Relaxed structures: HfNb2CN2

One point defect at a time was put into HfNb2CN2: Nb vacancy; Nb-on-Hf antisite. The perfect cell has 24 atoms. Its lattice was held, and the atoms relaxed.

A neutral Nb vacancy in HfNb2CN2 (P-3m1), 24-atom cell, relaxed in PBEsol (VASP):
{"group": "P3m1", "cell": {"a": 6.298, "c": 7.672}, "sites": [["C", "1b", "1/3", "2/3", 0.5014], ["C", "3d", 0.3277, 0.1638, 0.4945], ["Hf", "1b", "1/3", "2/3", 0.9864], ["Hf", "3d", 0.328, 0.164, 0.0102], ["N", "1a", 0, 0, 0.8394], ["N", "1c", "2/3", "1/3", 0.1652], ["N", "3d", 0.1739, 0.3477, 0.1565], ["N", "3d", 0.5027, 0.0055, 0.837], ["Nb", "1c", "2/3", "1/3", 0.6719], ["Nb", "3d", 0.1605, 0.3211, 0.6523], ["Nb", "3d", 0.5042, 0.0083, 0.3475]]}

A neutral Nb-on-Hf antisite in HfNb2CN2 (P-3m1), 24-atom cell, relaxed in PBEsol (VASP):
{"group": "P-3m1", "cell": {"a": 6.298, "c": 7.672}, "sites": [["C", "1b", 0, 0, 0.5], ["C", "3f", 0, 0.5, 0.5], ["Hf", "3e", 0, 0.5, 0], ["N", "2d", "1/3", "2/3", 0.1646], ["N", "6i", 0.1702, 0.3403, 0.8348], ["Nb", "1a", 0, 0, 0], ["Nb", "2d", "1/3", "2/3", 0.6488], ["Nb", "6i", 0.1627, 0.3254, 0.3357]]}
